Relaxed structures: IrGa2

In IrGa2, every Ga atom was replaced by Si, Zn or In. Each began in the structure of IrGa2, and the atoms and the lattice relaxed within its symmetry.

IrGa2 (P-62m), relaxed in rev-vdW-DF2 (VASP):
{"group": "P-62m", "cell": {"a": 7.127, "c": 3.081}, "sites": [["Ga", "3f", 0, 0.3763, 0], ["Ga", "3g", 0, 0.7158, 0.5], ["Ir", "1a", 0, 0, 0], ["Ir", "2d", "1/3", "2/3", 0.5]]}

IrGa2 (P-62m), relaxed in SG4 (VASP):
{"group": "P-62m", "cell": {"a": 7.101, "c": 3.02}, "sites": [["Ga", "3f", 0, 0.3755, 0], ["Ga", "3g", 0, 0.7146, 0.5], ["Ir", "1a", 0, 0, 0], ["Ir", "2d", "1/3", "2/3", 0.5]]}

IrSi2 (P-62m), unstable to distortion according to a learned potential, relaxed in SG4 (VASP):
{"group": "P-62m", "cell": {"a": 6.918, "c": 2.941}, "sites": [["Ir", "1a", 0, 0, 0], ["Ir", "2d", "1/3", "2/3", 0.5], ["Si", "3f", 0, 0.3823, 0], ["Si", "3g", 0, 0.7108, 0.5]]}

IrSi2 (P-62m), unstable to distortion according to a learned potential, relaxed in HSE06 (our DFT code):
{"group": "P-62m", "cell": {"a": 6.899, "c": 2.962}, "sites": [["Ir", "1a", 0, 0, 0], ["Ir", "2d", "1/3", "2/3", 0.5], ["Si", "3f", 0, 0.3807, 0], ["Si", "3g", 0, 0.713, 0.5]]}

IrZn2 (P-62m), unstable to distortion according to a learned potential, relaxed in SG4 (VASP):
{"group": "P-62m", "cell": {"a": 7.194, "c": 2.819}, "sites": [["Ir", "1a", 0, 0, 0], ["Ir", "2d", "1/3", "2/3", 0.5], ["Zn", "3f", 0, 0.3788, 0], ["Zn", "3g", 0, 0.7054, 0.5]]}

IrZn2 (P-62m), unstable to distortion according to a learned potential, relaxed in r2SCAN (GPAW):
{"group": "P-62m", "cell": {"a": 7.166, "c": 2.884}, "sites": [["Ir", "1a", 0, 0, 0], ["Ir", "2d", "1/3", "2/3", 0.5], ["Zn", "3f", 0, 0.3841, 0], ["Zn", "3g", 0, 0.7087, 0.5]]}

IrZn2 (P-62m), unstable to distortion according to a learned potential, relaxed in HSE06 (our DFT code):
{"group": "P-62m", "cell": {"a": 7.184, "c": 2.907}, "sites": [["Ir", "1a", 0, 0, 0], ["Ir", "2d", "1/3", "2/3", 0.5], ["Zn", "3f", 0, 0.3848, 0], ["Zn", "3g", 0, 0.7096, 0.5]]}

IrIn2 (P-62m), relaxed in rev-vdW-DF2 (VASP):
{"group": "P-62m", "cell": {"a": 7.402, "c": 3.721}, "sites": [["In", "3f", 0, 0.3918, 0], ["In", "3g", 0, 0.7315, 0.5], ["Ir", "1a", 0, 0, 0], ["Ir", "2d", "1/3", "2/3", 0.5]]}

IrIn2 (P-62m), relaxed in SG4 (VASP):
{"group": "P-62m", "cell": {"a": 7.491, "c": 3.487}, "sites": [["In", "3f", 0, 0.3871, 0], ["In", "3g", 0, 0.7252, 0.5], ["Ir", "1a", 0, 0, 0], ["Ir", "2d", "1/3", "2/3", 0.5]]}

IrIn2 (P-62m), relaxed in r2SCAN (GPAW):
{"group": "P-62m", "cell": {"a": 7.363, "c": 3.709}, "sites": [["In", "3f", 0, 0.3912, 0], ["In", "3g", 0, 0.7314, 0.5], ["Ir", "1a", 0, 0, 0], ["Ir", "2d", "1/3", "2/3", 0.5]]}

IrIn2 (P-62m), relaxed in HSE06 (our DFT code):
{"group": "P-62m", "cell": {"a": 7.397, "c": 3.65}, "sites": [["In", "3f", 0, 0.3905, 0], ["In", "3g", 0, 0.7307, 0.5], ["Ir", "1a", 0, 0, 0], ["Ir", "2d", "1/3", "2/3", 0.5]]}

IrSi2 (P-62m), held on the lattice of IrGa2, relaxed in PBEsol (our DFT code):
{"group": "P-62m", "cell": {"a": 7.09, "c": 3.036}, "sites": [["Ir", "1a", 0, 0, 0], ["Ir", "2d", "1/3", "2/3", 0.5], ["Si", "3f", 0, 0.3851, 0], ["Si", "3g", 0, 0.7145, 0.5]]}

IrSi2 (P-62m), held on the lattice of IrGa2, relaxed in SG4 (VASP):
{"group": "P-62m", "cell": {"a": 7.101, "c": 3.02}, "sites": [["Ir", "1a", 0, 0, 0], ["Ir", "2d", "1/3", "2/3", 0.5], ["Si", "3f", 0, 0.3847, 0], ["Si", "3g", 0, 0.7136, 0.5]]}

IrSi2 (P-62m), held on the lattice of IrGa2, relaxed in r2SCAN (GPAW):
{"group": "P-62m", "cell": {"a": 7.095, "c": 3.065}, "sites": [["Ir", "1a", 0, 0, 0], ["Ir", "2d", "1/3", "2/3", 0.5], ["Si", "3f", 0, 0.3853, 0], ["Si", "3g", 0, 0.7153, 0.5]]}

IrSi2 (P-62m), held on the lattice of IrGa2, relaxed in HSE06 (our DFT code):
{"group": "P-62m", "cell": {"a": 7.11, "c": 3.037}, "sites": [["Ir", "1a", 0, 0, 0], ["Ir", "2d", "1/3", "2/3", 0.5], ["Si", "3f", 0, 0.3821, 0], ["Si", "3g", 0, 0.7164, 0.5]]}
